Pt3Ir2Co5 (P3m1)

This crystal was derived from Ru3Ir2Co5 (P3m1; itself made from Ru by substitution) by replacing Ru by Pt.

PBEsol: plane-wave DFT (VASP), gave the structure
PET-OMat-S: machine-learned potential, relaxed for itself
r2SCAN: meta-GGA DFT (Quantum ESPRESSO), at the PBEsol geometry
v2-sregTM: meta-GGA DFT (VASP), at the PBEsol geometry

Computing times, on virtual CPUs of a shared Intel Xeon server
Method | k-points | One run
PBEsol (VASP) | 13×13×2 | not given
r2SCAN (Quantum ESPRESSO) | 13×13×2 | 13 min on 16 CPUs
v2-sregTM (VASP) | 13×13×2 | not given
PET-OMat-S | n/a | under 1 s on 1 CPU
PBEsol+DMFT (w2dynamics) | 18×18×2 | not given
One run is the wall time to compute the 10-atom cell from scratch, at fixed geometry with those k-points, plus any analysis of its bands, orbitals and charges, which differs between methods. DMFT's k-points and times are for primitive cells, which can have fewer atoms, and one run covers its bands and all the iterations of its loop.

v2-sregTM is a simplified and regularised form of Tao and Mo's meta-GGA. The density of states is a broadened average over interpolated bands, and can be 20% or more from the value at the Fermi level itself. The spins were started parallel, and another order may lie lower.

Formation energy (eV/atom): PBEsol gives 0.096, PET-OMat-S gives 0.061
Spin moment per atom (μB): PBEsol gives 0.91, r2SCAN gives 1.18, v2-sregTM gives 1.05
Volume per atom (Å³): PBEsol gives 12.86, PET-OMat-S gives 13.36
Bulk modulus (GPa): PET-OMat-S gives 230
Density of states at E_F (states/eV per atom): PBEsol gives 1.24, r2SCAN gives 0.86, v2-sregTM gives 1.06

It has no band gap in PBEsol, and the states at the Fermi level are mainly Co d, Ir d and Pt d. Dynamical mean-field theory (PBEsol+DMFT in w2dynamics; U = 7.3 eV and J = 0.88 eV on Co d) describes the paramagnet at 600 K. Such results depend on U and J. The paramagnet is a metal whose quasiparticles are damped, so its mass enhancement is rough. It has a mass enhancement of 2.2 and unscreened d moments of up to 1.1 μB.

At 0 K, PET-OMat-S finds no imaginary vibration at the zone centre. In PBEsol it is unstable against its elements.

The crystal is trigonal (P3m1). Its primitive cell in fractional coordinates:
a, b, c = 2.654, 2.654, 21.076 Å; α, β, γ = 90°, 90°, 120°
Co 0.3333 0.6667 0.0585
Co 0.6667 0.3333 0.1481
Co 0.6667 0.3333 0.3442
Co 0.3333 0.6667 0.4322
Co 0.6667 0.3333 0.97
Pt 0.6667 0.3333 0.533
Pt 0.6667 0.3333 0.7537
Pt 0.3333 0.6667 0.8704
Ir 0.3333 0.6667 0.2458
Ir 0.3333 0.6667 0.644